Relaxed structures: Fe2Pt5Pd5

In Fe2Pt5Pd5, one Pt atom in 15 (next to 2 Fe, 7 Pd and 3 Pt) was replaced by Ag or Au. All runs used one cell of 36 atoms, in which the atoms and the lattice relaxed.

Fe2Pt5Pd5 (C2/m), spin-polarized, relaxed in r2SCAN:
{"group": "C2/m", "cell": {"a": 11.631, "b": 3.866, "c": 8.753, "beta": 116.2}, "sites": [["Fe", "4i", 0.0845, 0, 0.7545], ["Pd", "2a", 0, 0, 0], ["Pd", "4i", 0.1638, 0, 0.4998], ["Pd", "4i", 0.2447, 0.5, 0.7469], ["Pt", "2d", 0, 0.5, 0.5], ["Pt", "4i", 0.078, 0.5, 0.2508], ["Pt", "4i", 0.1682, 0.5, 0.001]]}

Ag substituting for Pt (next to 2 Fe, 7 Pd and 3 Pt) in Fe2Pt5Pd5 (C2/m), 1 in 15, spin-polarized, relaxed in r2SCAN:
36
Lattice="5.8306 5.8107 -0.0074 -5.8306 5.8107 0.0074 -3.8752 0 7.8486" pbc="T T T"
Pt -3.88 3.875 0.019
Pd 0.005 3.874 0.009
Pt -1.981 5.811 0.039
Pd 5.828 5.811 -0.006
Pt -3.88 7.746 0.019
Pd 0.005 7.747 0.009
Fe -1.937 3.871 1.931
Fe 3.894 5.811 1.914
Fe -1.937 7.751 1.931
Pt -0.065 1.934 1.972
Pd 1.999 3.888 1.97
Pd -3.844 5.811 2.015
Pt -0.05 5.811 1.955
Pd 1.999 7.733 1.97
Pt -0.065 9.688 1.972
Pt -1.942 1.942 3.924
Pd -3.844 3.866 3.917
Pd -0.022 3.874 3.915
Pd -5.884 5.811 3.904
Pt -1.93 5.811 3.925
Pd 1.983 5.811 3.928
Pd -0.022 7.747 3.915
Pd -3.844 7.755 3.917
Pt -1.942 9.68 3.924
Pt -3.814 1.95 5.882
Fe -1.887 3.827 5.923
Pd -5.876 3.879 5.87
Fe -7.766 5.811 5.935
Ag -3.878 5.811 5.872
Pd -0.047 5.811 5.857
Pd -5.876 7.742 5.87
Fe -1.887 7.794 5.923
Pt -3.814 9.671 5.882
Pt 0.004 3.868 7.83
Pt -1.919 5.811 7.834
Pt 0.004 7.754 7.83

Ag substituting for Pt (next to 2 Fe, 7 Pd and 3 Pt) in Fe2Pt5Pd5 (C2/m), 1 in 15, spin-polarized, relaxed in PBEsol:
36
Lattice="5.7749 5.7657 -0.0035 -5.7749 5.7657 0.0035 -3.833 0 7.7772" pbc="T T T"
Pt -3.843 3.844 0.008
Pd 0.006 3.844 0.008
Pt -1.959 5.766 0.034
Pd 5.772 5.766 -0.002
Pt -3.843 7.687 0.008
Pd 0.006 7.687 0.008
Fe -1.919 3.846 1.916
Pt -0.044 5.766 1.936
Fe 3.856 5.766 1.905
Fe -1.919 7.685 1.916
Pt -0.06 1.92 1.955
Pd 1.981 3.853 1.955
Pd -3.81 5.766 1.988
Pd 1.981 7.679 1.955
Pt -0.06 9.611 1.955
Pt -1.92 1.929 3.891
Pd -3.807 3.838 3.882
Pd -0.02 3.846 3.88
Pd -5.824 5.766 3.868
Pt -1.908 5.766 3.884
Pd 1.968 5.766 3.895
Pd -3.807 7.694 3.882
Pd -0.02 7.685 3.88
Pt -1.92 9.603 3.891
Pt -3.777 1.933 5.828
Pd -5.816 3.847 5.817
Ag -3.828 5.766 5.82
Pd -0.04 5.766 5.81
Pd -5.816 7.685 5.817
Pt -3.777 9.598 5.828
Fe -1.873 3.808 5.862
Fe -7.683 5.766 5.873
Fe -1.873 7.724 5.862
Pt 0.01 3.838 7.769
Pt -1.892 5.766 7.768
Pt 0.01 7.693 7.769

Au substituting for Pt (next to 2 Fe, 7 Pd and 3 Pt) in Fe2Pt5Pd5 (C2/m), 1 in 15, spin-polarized, relaxed in r2SCAN:
36
Lattice="5.8292 5.814 -0.005 -5.8292 5.814 0.005 -3.871 0 7.8513" pbc="T T T"
Pt -3.877 3.878 0.014
Pd 0.004 3.872 0.013
Pt -1.973 5.814 0.028
Pt 1.966 5.814 0.013
Pd 5.824 5.814 -0.003
Pt -3.877 7.75 0.014
Pd 0.004 7.756 0.013
Fe -1.937 3.874 1.93
Fe 3.893 5.814 1.919
Fe -1.937 7.754 1.93
Pt -0.066 1.938 1.97
Pd 1.999 3.881 1.979
Pd -3.841 5.814 2.001
Pt -0.052 5.814 1.965
Pd 1.999 7.747 1.979
Pt -0.066 9.69 1.97
Pt -1.939 1.939 3.926
Pd -3.843 3.865 3.914
Pd -0.023 3.874 3.92
Pd -5.874 5.814 3.902
Pt -1.928 5.814 3.913
Pd 1.982 5.814 3.927
Pd -3.843 7.763 3.914
Pd -0.023 7.754 3.92
Pt -1.939 9.689 3.926
Pt -3.812 1.943 5.883
Fe -1.892 3.832 5.927
Pd -5.872 3.88 5.868
Fe -7.768 5.814 5.933
Au -3.843 5.814 5.877
Pd -0.047 5.814 5.86
Pd -5.872 7.748 5.868
Fe -1.892 7.796 5.927
Pt -3.812 9.685 5.883
Pt 0.005 3.87 7.834
Pt 0.005 7.758 7.834

Au substituting for Pt (next to 2 Fe, 7 Pd and 3 Pt) in Fe2Pt5Pd5 (C2/m), 1 in 15, spin-polarized, relaxed in PBEsol:
36
Lattice="5.7754 5.7689 -0.0013 -5.7754 5.7689 0.0013 -3.8304 0 7.7785" pbc="T T T"
Pt -3.842 3.847 0.005
Pd 0.004 3.841 0.012
Pt -1.954 5.769 0.028
Pt 1.948 5.769 0.011
Pd 5.771 5.769 0
Pt -3.842 7.691 0.005
Pd 0.004 7.696 0.012
Fe -1.92 3.847 1.914
Pt -0.046 5.769 1.944
Fe 3.856 5.769 1.909
Fe -1.92 7.691 1.914
Pt -0.061 1.922 1.953
Pd 1.981 3.85 1.961
Pd -3.807 5.769 1.976
Pd 1.981 7.688 1.961
Pt -0.061 9.615 1.953
Pt -1.918 1.926 3.891
Pd -3.806 3.836 3.879
Pd -0.02 3.847 3.882
Pd -5.818 5.769 3.866
Pt -1.907 5.769 3.874
Pd 1.968 5.769 3.896
Pd -3.806 7.701 3.879
Pd -0.02 7.691 3.882
Pt -1.918 9.611 3.891
Pt -3.776 1.928 5.829
Pd -5.815 3.847 5.815
Au -3.803 5.769 5.822
Pd -0.04 5.769 5.811
Pd -5.815 7.691 5.815
Pt -3.776 9.61 5.829
Fe -1.877 3.812 5.865
Fe -7.687 5.769 5.871
Fe -1.877 7.726 5.865
Pt 0.011 3.841 7.772
Pt 0.011 7.697 7.772
